Crystal record: Cu3Pb (P-6m2)

This crystal was built from Cu3Ge (P-6m2) by replacing Ge by Pb.

Method
Structure relaxed by PBEsol in the program VASP. Relaxed separately: the machine-learned potential MACE-MPA-0.

Computing times, on virtual CPUs of a shared server
Method | k-points | One run
PBEsol (VASP) | 17×17×5 | 71 s on 1 CPU
r2SCAN+D3(BJ) (VASP) | 17×17×5 | 2.5 min on 4 CPUs
MACE-MPA-0 | n/a | under 1 s on 1 CPU
One run is the wall time to compute the 4-atom cell from scratch, at fixed geometry with those k-points, plus any analysis of its bands, orbitals and charges, which differs between methods.

The cell's proportions changed by 89% as it relaxed. A machine-learned potential finds that this structure, once disturbed, distorts and gains at least 191 meV per atom. The density of states is a broadened average over interpolated bands, and can be 20% or more from the value at the Fermi level itself. The Fermi velocity is from interpolated bands, which at times puts it 10 to 20% too low.

Properties
Property | PBEsol | MACE-MPA-0
Formation energy (eV/atom) | 0.396 | 0.358
Volume per atom (Å³) | 17.09 | 18.35
Density of states at E_F (states/eV per atom) | 0.40 | n/a
Highest phonon at Γ (cm⁻¹) | 207 | 189
Mean Fermi velocity (10⁵ m/s) | 8.1 | n/a

It has no band gap in PBEsol, and the states at the Fermi level are mainly Cu d and Cu p. Local-orbital RPBE in the program SIESTA has no result, as it relaxes the crystal to another structure.

Stability
At 0 K, PBEsol finds no imaginary vibration at the zone centre, though MACE-MPA-0 finds almost no stiffness against one strain. In PBEsol it is unstable against its elements.

Structure
Hexagonal, P-6m2 (No. 187), with a = 3.660 Å, c = 5.892 Å
Cu 1b (0, 0, 1/2), 2i (2/3, 1/3, 0.293)
Pb 1a (0, 0, 0)